Relaxed structures: VPt3

One point defect at a time was put into VPt3: V vacancy; B interstitial; H interstitial. The perfect cell has 32 atoms. Its lattice was held, and the atoms relaxed.

A neutral V vacancy in VPt3 (Pm-3m), 32-atom cell, spin-polarized, relaxed in PBE (Quantum ESPRESSO):
{"group": "Pm-3m", "cell": {"a": 7.828}, "sites": [["Pt", "12i", 0, 0.2509, 0.2509], ["Pt", "12j", 0.2496, 0.2496, 0.5], ["V", "1b", 0.5, 0.5, 0.5], ["V", "3c", 0, 0.5, 0.5], ["V", "3d", 0, 0, 0.5]]}

A neutral B interstitial in VPt3 (Pm-3m), 32-atom cell, spin-polarized, relaxed in PBE (Quantum ESPRESSO):
{"group": "Pm-3m", "cell": {"a": 7.828}, "sites": [["B", "1a", 0, 0, 0], ["Pt", "6e", 0, 0, 0.2629], ["Pt", "6f", 0.2511, 0.5, 0.5], ["Pt", "12h", 0, 0.2532, 0.5], ["V", "8g", 0.2531, 0.2531, 0.2531]]}

A neutral H interstitial in VPt3 (Pm-3m), 32-atom cell, spin-polarized, relaxed in PBE (Quantum ESPRESSO):
{"group": "Amm2", "cell": {"a": 7.828, "b": 11.07, "c": 11.07}, "sites": [["H", "2a", 0, 0, 0.9954], ["Pt", "4c", 0.2507, 0, 0.2509], ["Pt", "4c", 0.2507, 0, 0.7493], ["Pt", "4d", 0, 0.1245, 0.3755], ["Pt", "4d", 0, 0.1246, 0.6247], ["Pt", "4d", 0, 0.1268, 0.1271], ["Pt", "4d", 0, 0.1272, 0.8732], ["Pt", "4e", 0.5, 0.125, 0.3751], ["Pt", "4e", 0.5, 0.1251, 0.6252], ["Pt", "4e", 0.5, 0.1254, 0.8747], ["Pt", "4e", 0.5, 0.1254, 0.1256], ["Pt", "8f", 0.2507, 0.2492, 0.5002], ["V", "4c", 0.2505, 0, 0.5002], ["V", "4c", 0.2602, 0, 0.0003], ["V", "8f", 0.2497, 0.25, 0.2501]]}
